Relaxed structures: AgNCO

In AgNCO, one N atom in 6 was replaced by Si, P or Ge. All runs used one cell of 24 atoms, in which the atoms and the lattice relaxed.

AgNCO (R-3), relaxed in r2SCAN+D3(BJ)+SOC (our DFT code):
{"group": "R-3", "cell": {"a": 15.376, "c": 5.658}, "sites": [["Ag", "18f", 0.0587, 0.8564, 0.0055], ["C", "18f", 0.0495, 0.2127, 0.2702], ["N", "18f", 0.0545, 0.2449, 0.461], ["O", "18f", 0.0541, 0.4477, 0.3273]]}

AgNCO (R-3), relaxed in HISS (our DFT code):
{"group": "R-3", "cell": {"a": 15.777, "c": 5.735}, "sites": [["Ag", "18f", 0.0538, 0.8496, 0.0097], ["C", "18f", 0.0536, 0.2136, 0.2663], ["N", "18f", 0.0597, 0.2445, 0.452], ["O", "18f", 0.0556, 0.4554, 0.3146]]}

AgNCO (R-3), relaxed in BLYP+D3 (SIESTA):
{"group": "R-3", "cell": {"a": 15.504, "c": 5.863}, "sites": [["Ag", "18f", 0.0742, 0.8634, 0.9992], ["C", "18f", 0.0381, 0.21, 0.2648], ["N", "18f", 0.0416, 0.2401, 0.4575], ["O", "18f", 0.0462, 0.2745, 0.6576]]}

AgNCO (R-3), relaxed in LDA (CP2K):
{"group": "R-3", "cell": {"a": 15.024, "c": 5.632}, "sites": [["Ag", "18f", 0.0439, 0.8452, 0.0273], ["C", "18f", 0.0554, 0.2141, 0.264], ["N", "18f", 0.0558, 0.2466, 0.4554], ["O", "18f", 0.0511, 0.4418, 0.3203]]}

P substituting for N in AgNCO (R-3), 1 in 6, relaxed in HSE06 (our DFT code):
24
Lattice="-0.0396 -0.0087 5.8247 8.0946 4.7907 1.882 -8.1178 4.7855 1.9899" pbc="T T T"
C -0.829 3.111 1.497
Ag 5.369 3.893 1.98
O 2.725 3.008 2.153
N -0.953 3.558 2.57
N 2.423 2.668 3.278
C -5.16 4.064 3.398
O -1.083 4.021 3.685
Ag -0.745 6.616 3.839
Ag 2.002 7.554 3.849
O 3.871 5.826 3.885
C 2.138 2.344 4.365
N -4.732 4.015 4.487
P 4.798 5.563 5.019
C -2.19 7.154 5.349
O -4.287 3.966 5.612
Ag -1.986 2.039 5.861
Ag 0.77 2.96 5.906
O 1.12 5.595 6.022
N -2.476 6.766 6.416
C 4.893 5.548 6.619
N 0.953 6.07 7.13
O -2.773 6.365 7.521
Ag -5.393 5.579 7.724
C 0.793 6.527 8.194

P substituting for N in AgNCO (R-3), 1 in 6, relaxed in PBEsol (our DFT code):
24
Lattice="-0.0421 0.0249 5.5557 7.9384 4.7128 1.8176 -7.9077 4.6146 1.9293" pbc="T T T"
C -0.773 3.024 1.486
Ag 5.283 3.962 1.922
O 2.733 3.069 1.961
N -0.938 3.501 2.561
N 2.416 2.663 3.067
C -5.022 3.856 3.329
O 3.701 5.729 3.548
O -1.111 3.971 3.671
Ag -0.746 6.543 3.734
Ag 1.952 7.287 3.794
C 2.105 2.267 4.141
N -4.52 3.851 4.405
P 4.847 5.465 4.511
C -2.17 7.039 5.203
O -4.008 3.855 5.51
Ag -1.863 1.987 5.578
Ag 0.793 2.844 5.682
O 1.113 5.402 5.697
C 4.957 5.523 6.136
N -2.466 6.616 6.273
N 0.926 5.891 6.804
Ag -5.326 5.317 7.379
O -2.765 6.191 7.372
C 0.745 6.375 7.87

P substituting for N in AgNCO (R-3), 1 in 6, relaxed in r2SCAN (our DFT code):
24
Lattice="-0.0483 0.024 5.6756 7.807 4.6468 1.8465 -7.8125 4.6025 1.9798" pbc="T T T"
C -0.815 3.04 1.532
O 2.678 2.947 1.957
Ag 5.156 3.824 1.954
N -0.946 3.47 2.619
N 2.356 2.607 3.092
C -4.939 3.899 3.459
O 3.622 5.568 3.64
O -1.089 3.917 3.751
Ag -0.724 6.423 3.793
Ag 1.944 7.306 3.823
C 2.058 2.287 4.184
N -4.48 3.854 4.543
P 4.66 5.343 4.708
C -2.131 6.909 5.342
Ag -1.957 2.014 5.719
Ag 0.718 2.913 5.738
O -3.999 3.806 5.668
O 1.127 5.428 5.777
C 4.734 5.422 6.318
N -2.405 6.508 6.415
N 0.936 5.91 6.894
O -2.695 6.099 7.53
Ag -5.206 5.41 7.61
C 0.752 6.376 7.956

P substituting for N in AgNCO (R-3), 1 in 6, relaxed in r2SCAN+D3(BJ)+SOC (our DFT code):
24
Lattice="-0.043 0.0342 5.6539 7.6692 4.6007 1.8542 -7.6723 4.5585 1.9742" pbc="T T T"
C -0.833 3.02 1.548
O 2.625 2.92 1.921
Ag 5.077 3.771 1.95
N -0.973 3.444 2.635
N 2.299 2.588 3.059
C -4.843 3.883 3.477
O 3.54 5.459 3.606
O -1.128 3.884 3.77
Ag -0.681 6.352 3.796
Ag 1.942 7.26 3.816
C 2.001 2.278 4.152
N -4.385 3.838 4.56
P 4.591 5.257 4.668
C -2.074 6.835 5.353
Ag -1.949 1.996 5.707
Ag 0.68 2.918 5.71
O -3.904 3.788 5.686
O 1.169 5.39 5.741
C 4.652 5.36 6.276
N -2.343 6.438 6.427
N 0.967 5.872 6.857
O -2.631 6.035 7.546
Ag -5.123 5.396 7.607
C 0.771 6.339 7.916
